Ba3Ru2ZnO9 (P-3m1)

The starting structure is a calculated one from the Alexandria database (agm004672310).

Structure relaxed by r2SCAN in the program VASP. Relaxed separately: PBEsol (GPAW) and the machine-learned potential SevenNet-0.

Computing times, on virtual CPUs of a shared Intel Xeon server
Method | k-points | One run
r2SCAN (VASP) | 7×7×5 | not given
r2SCAN (GPAW) | 7×7×5 | 5.7 min on 8 CPUs
PBEsol (GPAW) | 7×7×5 | 3.3 min on 8 CPUs
HSE06 (VASP) | 4×4×3 | not given
SevenNet-0 | n/a | under 1 s on 1 CPU
One run is the wall time to compute the 15-atom cell from scratch, at fixed geometry with those k-points, plus any analysis of its bands, orbitals and charges, which differs between methods.

The density of states is a broadened average over interpolated bands, and can be 20% or more from the value at the Fermi level itself.

{"space_group": "P-3m1 (No. 164)", "abc_angstrom": [5.679, 5.679, 6.961], "angles": [90, 90, 120], "sites": [["O", "3e", 0, 0.5, 0], ["O", "6i", 0.3465, 0.1733, 0.3229], ["Zn", "1b", 0, 0, 0.5], ["Ru", "2d", 0.6667, 0.3333, 0.1621], ["Ba", "1a", 0, 0, 0], ["Ba", "2d", 0.3333, 0.6667, 0.3414]]}

At 0 K, SevenNet-0 finds no imaginary vibration in a supercell of 60 atoms.

Formation energy (eV/atom): r2SCAN gives −2.088, PBEsol gives −1.911
Volume per atom (Å³): r2SCAN gives 12.96, PBEsol gives 12.73, SevenNet-0 gives 13.71
Bulk modulus (GPa): SevenNet-0 gives 121
Density of states within 0.4 eV of E_F (states/eV per atom): r2SCAN gives 0.61, PBEsol gives 0.60

It has no band gap in r2SCAN, and the states at the Fermi level are mainly Ru d and O p. PBEsol+DMFT in the program w2dynamics has no result, as its moments came out too far above those with which the cell was relaxed.

A sample of this composition has been made, with a cell that fits P63/mmc (Lightfoot et al., 1990).